Relaxed structures: Ru6Pt

Films of Ru6Pt were cut with (0001) or (10-11) faces. Each has the bulk's composition, and bare surfaces. Indices refer to the conventional cell of the ordered crystal (R-3m). On the cubic axes of the simpler crystal in which Ru and Pt aren't told apart, (0001) is of the type {111} and (10-11) is of the type {955}. The in-plane lattice was held at the bulk's, and all atoms relaxed.

Ru6Pt (R-3m), relaxed in r2SCAN+SOC:
{"group": "R-3m", "cell": {"a": 2.689, "c": 46.296}, "sites": [["Pt", "3b", 0, 0, 0.5], ["Ru", "6c", 0, 0, 0.0712], ["Ru", "6c", 0, 0, 0.2165], ["Ru", "6c", 0, 0, 0.3569]]}

The (0001) surface of Ru6Pt (R-3m), 15.4 Å film, relaxed in r2SCAN:
7
Lattice="2.688 0 0 -1.344 2.3278 0 0 0 26.1852" pbc="T T F"
Ru 1.344 0.776 6.542
Ru 0 0 8.644
Ru 0 1.552 10.772
Pt 1.344 0.776 13.093
Ru 0 0 15.413
Ru 0 1.552 17.541
Ru 1.344 0.776 19.643

The (0001) surface of Ru6Pt (R-3m), 15.4 Å film, relaxed in PBEsol:
7
Lattice="2.6763 0 0 -1.3381 2.3177 0 0 0 26.1852" pbc="T T F"
Ru 1.338 0.773 6.575
Ru 0 0 8.67
Ru 0 1.545 10.791
Pt 1.338 0.773 13.093
Ru 0 0 15.394
Ru 0 1.545 17.516
Ru 1.338 0.773 19.61

The (0001) surface of Ru6Pt (R-3m), 15.4 Å film, relaxed in r2SCAN+SOC:
7
Lattice="2.6886 0 0 -1.3443 2.3284 0 0 0 26.1852" pbc="T T F"
Ru 1.344 0.776 6.544
Ru 0 0 8.646
Ru 0 1.552 10.777
Pt 1.344 0.776 13.093
Ru 0 0 15.408
Ru 0 1.552 17.539
Ru 1.344 0.776 19.641

The (10-11) surface of Ru6Pt (R-3m), 9.3 Å film, relaxed in r2SCAN:
28
Lattice="15.515 0.0011 0 -0.233 2.6778 0 0 0 21.9298" pbc="T T F"
Ru 3.242 0.282 6.674
Ru 9.864 0.858 6.948
Ru 0.968 1.433 7.265
Pt 7.486 2.001 7.405
Ru 14.138 2.579 7.914
Ru 5.32 0.463 8.128
Ru 11.984 1.043 8.457
Ru 3.001 1.61 8.856
Ru 9.715 2.194 9.106
Ru 0.905 0.079 9.46
Pt 7.507 0.653 9.805
Ru 14.095 1.227 10.099
Ru 5.076 1.791 10.393
Ru 11.721 2.369 10.694
Ru 3.094 0.269 11.236
Ru 9.74 0.848 11.537
Ru 0.721 1.412 11.831
Pt 7.309 1.985 12.125
Ru 13.911 2.56 12.47
Ru 5.101 0.444 12.824
Ru 11.815 1.028 13.074
Ru 2.831 1.595 13.472
Ru 9.496 2.175 13.802
Ru 0.677 0.059 14.016
Pt 7.329 0.638 14.524
Ru 13.848 1.205 14.665
Ru 4.952 1.78 14.982
Ru 11.573 2.356 15.256

The (10-11) surface of Ru6Pt (R-3m), 9.3 Å film, relaxed in PBEsol:
28
Lattice="15.4353 0 0 -0.232 2.6662 0 0 0 21.9298" pbc="T T F"
Ru 3.224 0.281 6.689
Ru 9.821 0.855 6.967
Ru 0.964 1.427 7.28
Pt 7.459 1.992 7.429
Ru 14.061 2.567 7.926
Ru 5.3 0.461 8.138
Ru 11.924 1.038 8.458
Ru 2.993 1.604 8.864
Ru 9.661 2.184 9.125
Ru 0.906 0.079 9.473
Pt 7.469 0.65 9.81
Ru 14.028 1.221 10.11
Ru 5.057 1.783 10.406
Ru 11.67 2.359 10.704
Ru 3.07 0.267 11.226
Ru 9.682 0.843 11.524
Ru 0.711 1.405 11.819
Pt 7.27 1.976 12.12
Ru 13.833 2.547 12.457
Ru 5.078 0.442 12.804
Ru 11.746 1.022 13.066
Ru 2.815 1.588 13.472
Ru 9.439 2.165 13.791
Ru 0.678 0.059 14.004
Pt 7.28 0.634 14.501
Ru 13.775 1.199 14.65
Ru 4.918 1.771 14.963
Ru 11.515 2.345 15.24

The (10-11) surface of Ru6Pt (R-3m), 9.3 Å film, relaxed in r2SCAN+SOC:
28
Lattice="15.5098 0.0003 0 -0.2331 2.6785 0 0 0 21.9298" pbc="T T F"
Ru 3.239 0.282 6.67
Ru 9.857 0.858 6.95
Ru 0.968 1.434 7.263
Pt 7.481 2 7.407
Ru 14.131 2.579 7.914
Ru 5.32 0.463 8.125
Ru 11.982 1.043 8.458
Ru 3.001 1.611 8.852
Ru 9.71 2.194 9.109
Ru 0.905 0.079 9.46
Pt 7.508 0.653 9.804
Ru 14.092 1.226 10.102
Ru 5.079 1.791 10.393
Ru 11.718 2.369 10.697
Ru 3.093 0.269 11.233
Ru 9.732 0.847 11.537
Ru 0.719 1.412 11.828
Pt 7.303 1.985 12.125
Ru 13.906 2.559 12.469
Ru 5.1 0.444 12.821
Ru 11.809 1.028 13.078
Ru 2.828 1.596 13.472
Ru 9.491 2.175 13.805
Ru 0.679 0.059 14.016
Pt 7.33 0.638 14.523
Ru 13.843 1.205 14.667
Ru 4.954 1.78 14.98
Ru 11.571 2.356 15.26
